Relaxed structures: AuAl2

Hydrostatic pressure was applied to AuAl2. The atoms and the lattice relaxed at each pressure.

AuAl2 (Fm-3m), at 2.5 GPa, relaxed in PBEsol:
{"group": "Fm-3m", "cell": {"a": 5.962}, "sites": [["Al", "8c", 0.25, 0.25, 0.25], ["Au", "4a", 0, 0, 0]]}

AuAl2 (Fm-3m), at 2.5 GPa, relaxed in r2SCAN:
{"group": "Fm-3m", "cell": {"a": 5.97}, "sites": [["Al", "8c", 0.25, 0.25, 0.25], ["Au", "4a", 0, 0, 0]]}

AuAl2 (Fm-3m), at 7.5 GPa, relaxed in PBEsol:
{"group": "Fm-3m", "cell": {"a": 5.89}, "sites": [["Al", "8c", 0.25, 0.25, 0.25], ["Au", "4a", 0, 0, 0]]}

AuAl2 (Fm-3m), at 7.5 GPa, relaxed in r2SCAN:
{"group": "Fm-3m", "cell": {"a": 5.9}, "sites": [["Al", "8c", 0.25, 0.25, 0.25], ["Au", "4a", 0, 0, 0]]}
